Monoclinic LaVSe4 from first principles

The starting structure is that of HfSe2 (P-3m1), with Hf replaced by equal parts of La and V in one ordered arrangement.

PBE+D3(BJ): plane-wave DFT (VASP), gave the structure
r2SCAN+D3(BJ)-ATM: meta-GGA DFT (our DFT code), at the PBE+D3(BJ) geometry
HSE06: hybrid DFT (our DFT code), at the PBE+D3(BJ) geometry

Computing times, on virtual CPUs of a shared Intel Xeon (Granite Rapids) server
Method | k-points | One run
PBE+D3(BJ) (VASP) | 8×10×6 | not given
r2SCAN+D3(BJ)-ATM (our DFT code) | 8×10×6 | 3.5 min on 4 CPUs
HSE06 (our DFT code) | 5×6×3 | 4.7 min on 6 CPUs
One run is the wall time to compute the 6-atom cell from scratch, at fixed geometry with those k-points, plus any analysis of its bands, orbitals and charges, which differs between methods.

A machine-learned potential finds that this structure, once disturbed, distorts and gains at least 92 meV per atom. The density of states is a broadened average over interpolated bands, and can be 20% or more from the value at the Fermi level itself. Bulk LaVSe4 was computed with parallel spins. At its relaxed geometry under PBE+D3(BJ), the lower of two antiparallel starts ends within 15 meV per magnetic atom, so the true order is left open.

The crystal is monoclinic (P2/m). Its primitive cell in extended XYZ format, in Å:
6
Lattice="4.9902 0 -0.6155 0 3.9689 0 -0.6324 0 7.4554" pbc="T T T"
V -0.316 1.984 3.728
Se 0.909 1.984 5.855
Se 3.302 0 3.946
Se 1.055 0 2.894
Se 3.449 1.984 0.985
La 0 0 0

Method | Formation energy (eV/atom) | Spin moment per atom (μB) | Volume per atom (Å³) | Density of states at E_F (states/eV per atom)
PBE+D3(BJ) | −0.946 | 0.26 | 24.35 | 0.64
r2SCAN+D3(BJ)-ATM | n/a | 0.31 | n/a | 0.57
HSE06 | n/a | 0.33 | n/a | n/a

It has no band gap in PBE+D3(BJ), and the states at the Fermi level are mainly V d.